Relaxed structures: Cs2KInCl6

Films of Cs2KInCl6 with (110) faces were cut to different thicknesses. Each has the bulk's composition, and bare surfaces. The in-plane lattice was held at the bulk's, and all atoms relaxed.

The (110) surface of Cs2KInCl6 (Fm-3m), 7.7 Å film, relaxed in HSE06:
20
Lattice="7.8241 0 0 0 11.065 0 0 0 20.399" pbc="T T F"
Cl 2.015 0 6.824
Cl 5.809 0 6.824
K 3.912 5.533 7.968
In 3.912 0 8.378
Cl 3.912 2.567 8.441
Cl 3.912 8.498 8.441
Cs 0 2.336 8.557
Cs 0 8.729 8.557
Cl 1.708 5.533 10.03
Cl 6.116 5.533 10.03
Cl 2.204 0 10.369
Cl 5.62 0 10.369
Cs 3.912 3.196 11.842
Cs 3.912 7.869 11.842
Cl 0 2.966 11.958
In 0 5.533 12.021
Cl 0 8.099 11.958
K 0 0 12.431
Cl 1.897 5.533 13.575
Cl 5.927 5.533 13.575

The (110) surface of Cs2KInCl6 (Fm-3m), 7.7 Å film, relaxed in PBEsol:
20
Lattice="7.6997 0 0 0 10.8891 0 0 0 20.399" pbc="T T F"
Cl 1.944 0 6.871
Cl 5.756 0 6.871
K 3.85 5.445 7.935
In 3.85 0 8.412
Cl 3.85 2.55 8.466
Cl 3.85 8.339 8.466
Cs 0 2.284 8.615
Cs 0 8.605 8.615
Cl 1.699 5.445 10.001
Cl 6.001 5.445 10.001
Cl 2.151 0 10.398
Cl 5.549 0 10.398
Cs 3.85 3.161 11.784
Cs 3.85 7.728 11.784
Cl 0 2.894 11.933
Cl 0 7.995 11.933
In 0 5.445 11.987
K 0 0 12.464
Cl 1.906 5.445 13.528
Cl 5.794 5.445 13.528

The (110) surface of Cs2KInCl6 (Fm-3m), 7.7 Å film, relaxed in r2SCAN:
20
Lattice="7.7603 0 0 0 10.9748 0 0 0 20.399" pbc="T T F"
Cl 1.982 0 6.823
Cl 5.779 0 6.823
K 3.88 5.487 7.927
In 3.88 0 8.385
Cl 3.88 2.56 8.445
Cl 3.88 8.415 8.445
Cs 0 2.333 8.57
Cs 0 8.642 8.57
Cl 1.713 5.487 10.023
Cl 6.048 5.487 10.023
Cl 2.167 0 10.376
Cl 5.593 0 10.376
Cs 3.88 3.155 11.829
Cs 3.88 7.82 11.829
Cl 0 2.927 11.954
In 0 5.487 12.014
Cl 0 8.047 11.954
K 0 0 12.472
Cl 1.899 5.487 13.576
Cl 5.862 5.487 13.576

The (110) surface of Cs2KInCl6 (Fm-3m), 11.5 Å film, relaxed in HSE06:
30
Lattice="7.8241 0 0 0 11.065 0 0 0 24.2484" pbc="T T F"
Cl 2.013 0 6.597
Cl 5.811 0 6.597
In 3.912 0 8.143
K 3.912 5.533 8.21
Cl 3.912 2.566 8.34
Cl 3.912 8.499 8.34
Cs 0 2.306 8.445
Cs 0 8.759 8.445
Cl 2.181 0 10.095
Cl 5.643 0 10.095
Cl 1.764 5.533 10.308
Cl 6.06 5.533 10.308
K 0 0 12.124
Cs 3.912 2.683 12.124
Cl 0 3.011 12.124
In 0 5.533 12.124
Cl 0 8.054 12.124
Cs 3.912 8.382 12.124
Cl 1.764 5.533 13.941
Cl 6.06 5.533 13.941
Cl 2.181 0 14.154
Cl 5.643 0 14.154
Cs 0 2.306 15.803
Cs 0 8.759 15.803
Cl 3.912 2.566 15.908
Cl 3.912 8.499 15.908
K 3.912 5.533 16.039
In 3.912 0 16.106
Cl 2.013 0 17.651
Cl 5.811 0 17.651

The (110) surface of Cs2KInCl6 (Fm-3m), 11.5 Å film, relaxed in PBEsol:
30
Lattice="7.6997 0 0 0 10.8891 0 0 0 24.2484" pbc="T T F"
Cl 1.935 0 6.684
Cl 5.764 0 6.684
In 3.85 0 8.206
K 3.85 5.445 8.208
Cl 3.85 2.545 8.432
Cl 3.85 8.344 8.432
Cs 0 2.263 8.558
Cs 0 8.626 8.558
Cl 2.142 0 10.161
Cl 5.558 0 10.161
Cl 1.761 5.445 10.315
Cl 5.939 5.445 10.315
K 0 0 12.124
Cs 3.85 2.649 12.124
Cl 0 2.935 12.124
In 0 5.445 12.124
Cl 0 7.954 12.124
Cs 3.85 8.24 12.124
Cl 1.761 5.445 13.934
Cl 5.939 5.445 13.934
Cl 2.142 0 14.088
Cl 5.558 0 14.088
Cs 0 2.263 15.691
Cs 0 8.626 15.691
Cl 3.85 2.545 15.817
Cl 3.85 8.344 15.817
In 3.85 0 16.042
K 3.85 5.445 16.04
Cl 1.935 0 17.565
Cl 5.764 0 17.565

The (110) surface of Cs2KInCl6 (Fm-3m), 11.5 Å film, relaxed in r2SCAN:
30
Lattice="7.7603 0 0 0 10.9748 0 0 0 24.2484" pbc="T T F"
Cl 1.977 0 6.63
Cl 5.783 0 6.63
In 3.88 0 8.178
K 3.88 5.487 8.164
Cl 3.88 2.561 8.388
Cl 3.88 8.414 8.388
Cs 0 2.316 8.503
Cs 0 8.659 8.503
Cl 2.158 0 10.132
Cl 5.602 0 10.132
Cl 1.772 5.487 10.307
Cl 5.989 5.487 10.307
K 0 0 12.124
Cs 3.88 2.689 12.124
Cl 0 2.971 12.124
In 0 5.487 12.124
Cl 0 8.004 12.124
Cs 3.88 8.286 12.124
Cl 1.772 5.487 13.942
Cl 5.989 5.487 13.942
Cl 2.158 0 14.117
Cl 5.602 0 14.117
Cs 0 2.316 15.746
Cs 0 8.659 15.746
Cl 3.88 2.561 15.86
Cl 3.88 8.414 15.86
In 3.88 0 16.07
K 3.88 5.487 16.085
Cl 1.977 0 17.618
Cl 5.783 0 17.618

The (110) surface of Cs2KInCl6 (Fm-3m), 15.4 Å film, relaxed in HSE06:
40
Lattice="7.8241 0 0 0 11.065 0 0 0 28.0979" pbc="T T F"
Cl 2.021 0 6.664
Cl 5.803 0 6.664
K 3.912 5.533 7.999
In 3.912 0 8.223
Cl 3.912 2.564 8.389
Cl 3.912 8.501 8.389
Cs 0 2.31 8.465
Cs 0 8.755 8.465
Cl 1.74 5.533 10.059
Cl 6.085 5.533 10.059
Cl 2.182 0 10.184
Cl 5.642 0 10.184
In 0 5.533 11.902
Cs 3.912 2.755 12.003
Cl 0 3.009 11.964
Cl 0 8.056 11.964
Cs 3.912 8.31 12.003
K 0 0 12.293
Cl 1.814 5.533 13.649
Cl 6.01 5.533 13.649
Cl 2.098 0 14.449
Cl 5.726 0 14.449
K 3.912 5.533 15.805
Cl 3.912 2.524 16.134
Cs 0 2.778 16.094
Cs 0 8.287 16.094
Cl 3.912 8.541 16.134
In 3.912 0 16.196
Cl 1.73 5.533 17.914
Cl 6.094 5.533 17.914
Cl 2.172 0 18.039
Cl 5.652 0 18.039
Cs 3.912 3.223 19.633
Cs 3.912 7.842 19.633
Cl 0 2.969 19.709
Cl 0 8.096 19.709
In 0 5.533 19.875
K 0 0 20.098
Cl 1.891 5.533 21.434
Cl 5.933 5.533 21.434

The (110) surface of Cs2KInCl6 (Fm-3m), 15.4 Å film, relaxed in PBEsol:
40
Lattice="7.6997 0 0 0 10.8891 0 0 0 28.0979" pbc="T T F"
Cl 1.95 0 6.762
Cl 5.75 0 6.762
K 3.85 5.445 7.972
In 3.85 0 8.31
Cl 3.85 2.548 8.48
Cl 3.85 8.341 8.48
Cs 0 2.262 8.57
Cs 0 8.627 8.57
Cl 1.735 5.445 10.043
Cl 5.964 5.445 10.043
Cl 2.135 0 10.268
Cl 5.564 0 10.268
In 0 5.445 11.883
Cs 3.85 2.759 11.981
Cl 0 2.934 11.96
Cl 0 7.955 11.96
Cs 3.85 8.13 11.981
K 0 0 12.347
Cl 1.821 5.445 13.61
Cl 5.879 5.445 13.61
Cl 2.029 0 14.488
Cl 5.671 0 14.488
K 3.85 5.445 15.751
Cl 3.85 2.511 16.138
Cs 0 2.685 16.116
Cs 0 8.204 16.116
Cl 3.85 8.378 16.138
In 3.85 0 16.215
Cl 1.715 5.445 17.83
Cl 5.985 5.445 17.83
Cl 2.114 0 18.055
Cl 5.585 0 18.055
Cs 3.85 3.182 19.528
Cs 3.85 7.707 19.528
Cl 0 2.896 19.618
Cl 0 7.993 19.618
In 0 5.445 19.788
K 0 0 20.126
Cl 1.9 5.445 21.336
Cl 5.8 5.445 21.336

The (110) surface of Cs2KInCl6 (Fm-3m), 15.4 Å film, relaxed in r2SCAN:
40
Lattice="7.7603 0 0 0 10.9748 0 0 0 28.0979" pbc="T T F"
Cl 1.987 0 6.698
Cl 5.774 0 6.698
K 3.88 5.487 7.982
In 3.88 0 8.263
Cl 3.88 2.559 8.443
Cl 3.88 8.416 8.443
Cs 0 2.313 8.52
Cs 0 8.661 8.52
Cl 1.752 5.487 10.091
Cl 6.009 5.487 10.091
Cl 2.153 0 10.223
Cl 5.607 0 10.223
In 0 5.487 11.924
Cl 0 2.966 12.005
Cl 0 8.009 12.005
Cs 3.88 2.73 12.058
Cs 3.88 8.245 12.058
K 0 0 12.295
Cl 1.806 5.487 13.684
Cl 5.955 5.487 13.684
Cl 2.074 0 14.414
Cl 5.686 0 14.414
K 3.88 5.487 15.803
Cs 0 2.757 16.04
Cs 0 8.217 16.04
Cl 3.88 2.521 16.093
Cl 3.88 8.453 16.093
In 3.88 0 16.174
Cl 1.727 5.487 17.875
Cl 6.033 5.487 17.875
Cl 2.128 0 18.006
Cl 5.632 0 18.006
Cs 3.88 3.174 19.578
Cs 3.88 7.801 19.578
Cl 0 2.929 19.655
Cl 0 8.046 19.655
In 0 5.487 19.835
K 0 0 20.116
Cl 1.894 5.487 21.4
Cl 5.867 5.487 21.4
